Relaxed structures: Cd5S4Se

Films of Cd5S4Se with (11-20) faces were cut to different thicknesses. Each has the bulk's composition, and bare surfaces. Indices refer to the conventional cell of the ordered crystal (R-3m). On the cubic axes of the simpler crystal in which S and Se aren't told apart, (11-20) is of the type {110}. The in-plane lattice was held at the bulk's, and all atoms relaxed.

Cd5S4Se (R-3m), relaxed in r2SCAN+D4:
{"group": "R-3m", "cell": {"a": 3.873, "c": 47.433}, "sites": [["Cd", "3a", 0, 0, 0], ["Cd", "6c", 0, 0, 0.2021], ["Cd", "6c", 0, 0, 0.3989], ["S", "6c", 0, 0, 0.0984], ["S", "6c", 0, 0, 0.3005], ["Se", "3b", 0, 0, 0.5]]}

The (11-20) surface of Cd5S4Se (R-3m), 3.8 Å film, relaxed in r2SCAN:
20
Lattice="16.0352 -0.0067 0 -0.9406 6.6707 0 0 0 14.9227" pbc="T T F"
Se 8.018 -0.003 6.198
S 1.404 1.34 6.392
S 10.863 2.652 6.405
S 4.232 4.012 6.405
S 13.691 5.324 6.392
Cd 12.756 0.645 6.97
Cd 6.096 2.069 6.967
Cd -0.47 3.335 6.965
Cd 8.998 4.595 6.967
Cd 2.338 6.019 6.97
Cd 0 0 7.958
Cd 9.469 1.26 7.956
Cd 2.808 2.684 7.953
Cd 12.286 3.98 7.953
Cd 5.626 5.404 7.956
S 4.702 0.677 8.518
S 14.161 1.988 8.53
S 0.934 4.676 8.53
S 10.393 5.987 8.518
Se 7.547 3.332 8.724

The (11-20) surface of Cd5S4Se (R-3m), 3.8 Å film, relaxed in PBEsol:
20
Lattice="15.9063 0.0012 0 -0.9298 6.5942 0 0 0 14.9227" pbc="T T F"
Se 7.953 0.001 6.203
S 1.393 1.326 6.396
S 10.776 2.62 6.41
S 4.201 3.976 6.41
S 13.584 5.269 6.396
Cd 12.653 0.642 6.973
Cd 6.051 2.05 6.962
Cd -0.465 3.297 6.964
Cd 8.926 4.546 6.962
Cd 2.324 5.953 6.973
Cd 2.789 2.656 7.95
Cd 12.188 3.939 7.95
Cd 0 0 7.959
Cd 9.391 1.249 7.961
Cd 5.586 5.347 7.961
S 4.666 0.678 8.513
S 14.049 1.972 8.526
S 0.928 4.623 8.526
S 10.311 5.917 8.513
Se 7.488 3.298 8.72

The (11-20) surface of Cd5S4Se (R-3m), 3.8 Å film, relaxed in r2SCAN+D4:
20
Lattice="15.9746 -0.0053 0 -0.9365 6.6415 0 0 0 14.9227" pbc="T T F"
Se 7.987 -0.003 6.194
S 1.398 1.334 6.387
S 10.826 2.64 6.4
S 4.213 3.996 6.4
S 13.64 5.302 6.387
Cd 12.709 0.644 6.96
Cd 6.073 2.059 6.96
Cd -0.468 3.321 6.956
Cd 8.965 4.577 6.96
Cd 2.329 5.992 6.96
Cd 0 0 7.967
Cd 9.433 1.257 7.962
Cd 2.797 2.672 7.962
Cd 12.241 3.964 7.962
Cd 5.605 5.38 7.962
S 4.681 0.676 8.523
S 14.108 1.981 8.536
S 0.93 4.655 8.536
S 10.357 5.961 8.523
Se 7.519 3.318 8.728

The (11-20) surface of Cd5S4Se (R-3m), 5.8 Å film, relaxed in r2SCAN:
30
Lattice="16.0352 -0.0067 0 -0.9406 6.6707 0 0 0 16.8455" pbc="T T F"
Se 8.018 -0.003 6.391
S 1.406 1.348 6.524
S 10.929 2.598 6.524
S 4.166 4.066 6.524
S 13.688 5.316 6.524
Cd 12.776 0.612 6.641
Cd 5.999 2.08 6.565
Cd -0.47 3.335 6.64
Cd 9.095 4.584 6.565
Cd 2.318 6.052 6.641
Cd 0 0 8.423
S 4.692 0.71 8.423
Cd 9.487 1.282 8.423
S 14.176 1.982 8.423
Cd 2.791 2.697 8.423
Se 7.547 3.332 8.423
Cd 12.303 3.967 8.423
S 0.919 4.682 8.423
Cd 5.607 5.383 8.423
S 10.403 5.954 8.423
Cd 12.776 0.612 10.204
Cd -0.47 3.335 10.206
Cd 2.318 6.052 10.204
S 1.406 1.348 10.321
Cd 5.999 2.08 10.281
S 10.929 2.598 10.322
S 4.166 4.066 10.322
Cd 9.095 4.584 10.281
S 13.688 5.316 10.321
Se 8.018 -0.003 10.455

The (11-20) surface of Cd5S4Se (R-3m), 5.8 Å film, relaxed in PBEsol:
30
Lattice="15.9063 0.0012 0 -0.9298 6.5942 0 0 0 16.8455" pbc="T T F"
Se 7.953 0.001 6.417
S 10.83 2.561 6.544
S 4.146 4.034 6.544
S 1.398 1.342 6.551
Cd 5.955 2.056 6.57
Cd 9.022 4.539 6.57
S 13.579 5.253 6.551
Cd 12.674 0.605 6.654
Cd -0.465 3.297 6.652
Cd 2.302 5.991 6.654
Cd 0 0 8.423
S 4.657 0.708 8.423
Cd 9.417 1.273 8.423
S 14.058 1.963 8.423
Cd 2.775 2.674 8.423
Se 7.488 3.298 8.423
Cd 12.201 3.921 8.423
S 0.918 4.632 8.423
Cd 5.559 5.322 8.423
S 10.32 5.887 8.423
Cd 12.674 0.605 10.191
Cd -0.465 3.297 10.193
Cd 2.302 5.991 10.191
S 1.398 1.342 10.294
Cd 5.955 2.056 10.276
S 10.83 2.561 10.301
S 4.146 4.034 10.301
Cd 9.022 4.539 10.276
S 13.579 5.253 10.294
Se 7.953 0.001 10.429

The (11-20) surface of Cd5S4Se (R-3m), 5.8 Å film, relaxed in r2SCAN+D4:
30
Lattice="15.9746 -0.0053 0 -0.9365 6.6415 0 0 0 16.8455" pbc="T T F"
Se 7.987 -0.003 6.388
S 1.4 1.342 6.522
S 10.888 2.589 6.522
S 4.15 4.048 6.522
S 13.638 5.294 6.522
Cd 12.727 0.612 6.638
Cd 5.979 2.069 6.56
Cd -0.468 3.321 6.636
Cd 9.059 4.567 6.56
Cd 2.311 6.025 6.638
Cd 0 0 8.423
S 4.674 0.707 8.423
Cd 9.451 1.277 8.423
S 14.122 1.974 8.423
Cd 2.781 2.685 8.423
Se 7.519 3.318 8.423
Cd 12.257 3.951 8.423
S 0.916 4.662 8.423
Cd 5.587 5.359 8.423
S 10.364 5.929 8.423
Cd 12.727 0.612 10.208
Cd -0.468 3.321 10.209
Cd 2.311 6.025 10.208
S 1.4 1.342 10.324
Cd 5.979 2.069 10.285
S 10.888 2.589 10.324
S 4.15 4.048 10.324
Cd 9.059 4.567 10.285
S 13.638 5.294 10.324
Se 7.987 -0.003 10.457

The (11-20) surface of Cd5S4Se (R-3m), 7.7 Å film, relaxed in r2SCAN:
40
Lattice="16.0352 -0.0067 0 -0.9406 6.6707 0 0 0 18.7682" pbc="T T F"
Se 8.018 -0.003 6.167
S 1.386 1.352 6.441
S 10.923 2.675 6.421
S 4.172 3.989 6.421
S 13.709 5.312 6.441
Cd 6.03 2.039 6.726
Cd 9.065 4.625 6.726
Cd 12.792 0.644 6.787
Cd -0.47 3.335 6.795
Cd 2.302 6.02 6.787
Cd 9.468 1.286 8.013
Cd 5.627 5.378 8.013
Cd 0 0 8.136
Cd 2.806 2.667 8.155
Cd 12.288 3.997 8.155
S 4.691 0.648 8.416
S 10.404 6.016 8.416
S 14.159 1.992 8.466
Se 7.547 3.332 8.479
S 0.935 4.672 8.466
Se 8.018 -0.003 10.289
S 1.406 1.337 10.302
S 13.689 5.328 10.302
S 10.874 2.681 10.353
S 4.22 3.983 10.353
Cd 12.759 0.661 10.613
Cd -0.47 3.335 10.632
Cd 2.336 6.003 10.613
Cd 6.097 2.043 10.755
Cd 8.998 4.621 10.755
Cd 0 0 11.973
Cd 9.535 1.289 12.042
Cd 2.773 2.685 11.981
Cd 12.322 3.979 11.981
Cd 5.56 5.375 12.042
S 4.642 0.654 12.348
S 14.179 1.976 12.328
S 0.916 4.688 12.328
S 10.453 6.01 12.348
Se 7.547 3.332 12.601

The (11-20) surface of Cd5S4Se (R-3m), 7.7 Å film, relaxed in PBEsol:
40
Lattice="15.9063 0.0012 0 -0.9298 6.5942 0 0 0 18.7682" pbc="T T F"
Se 7.953 0.001 6.212
S 1.377 1.34 6.474
S 10.839 2.644 6.456
S 4.137 3.951 6.456
S 13.6 5.256 6.474
Cd 12.688 0.64 6.816
Cd 5.985 2.019 6.753
Cd -0.465 3.297 6.82
Cd 8.992 4.576 6.753
Cd 2.288 5.955 6.816
Cd 9.398 1.277 8.046
Cd 5.578 5.318 8.046
Cd 0 0 8.156
Cd 2.783 2.641 8.179
Cd 12.193 3.955 8.179
S 4.653 0.651 8.446
S 10.324 5.945 8.446
S 14.048 1.975 8.491
Se 7.488 3.298 8.51
S 0.929 4.621 8.491
Se 7.953 0.001 10.258
S 1.394 1.324 10.277
S 10.789 2.648 10.322
S 4.188 3.948 10.322
S 13.583 5.272 10.277
Cd 12.658 0.658 10.589
Cd -0.465 3.297 10.612
Cd 2.318 5.938 10.589
Cd 6.043 2.021 10.722
Cd 8.933 4.574 10.722
Cd 0 0 11.948
Cd 9.457 1.279 12.015
Cd 2.753 2.658 11.952
Cd 12.223 3.937 11.952
Cd 5.52 5.316 12.015
S 4.602 0.654 12.313
S 14.065 1.958 12.294
S 0.912 4.637 12.294
S 10.374 5.941 12.313
Se 7.488 3.298 12.556

The (11-20) surface of Cd5S4Se (R-3m), 7.7 Å film, relaxed in r2SCAN+D4:
40
Lattice="15.9746 -0.0053 0 -0.9365 6.6415 0 0 0 18.7682" pbc="T T F"
Se 7.987 -0.003 6.183
S 1.383 1.345 6.444
S 10.885 2.658 6.426
S 4.153 3.978 6.426
S 13.656 5.291 6.444
Cd 6.008 2.03 6.726
Cd 9.03 4.606 6.726
Cd 12.742 0.641 6.788
Cd -0.468 3.321 6.793
Cd 2.296 5.995 6.788
Cd 9.437 1.283 8.036
Cd 5.601 5.353 8.036
Cd 0 0 8.15
Cd 2.794 2.657 8.168
Cd 12.244 3.979 8.168
S 4.672 0.652 8.429
S 10.366 5.984 8.429
S 14.107 1.985 8.474
Se 7.519 3.318 8.485
S 0.931 4.652 8.474
Se 7.987 -0.003 10.284
S 1.399 1.331 10.294
S 10.835 2.663 10.339
S 4.204 3.973 10.339
S 13.639 5.305 10.294
Cd 12.712 0.658 10.6
Cd -0.468 3.321 10.619
Cd 2.326 5.978 10.6
Cd 6.07 2.032 10.732
Cd 8.969 4.604 10.732
Cd 0 0 11.975
Cd 9.499 1.286 12.042
Cd 2.764 2.675 11.98
Cd 12.274 3.962 11.98
Cd 5.539 5.351 12.042
S 4.621 0.657 12.343
S 14.124 1.971 12.324
S 0.914 4.666 12.324
S 10.417 5.979 12.343
Se 7.519 3.318 12.585
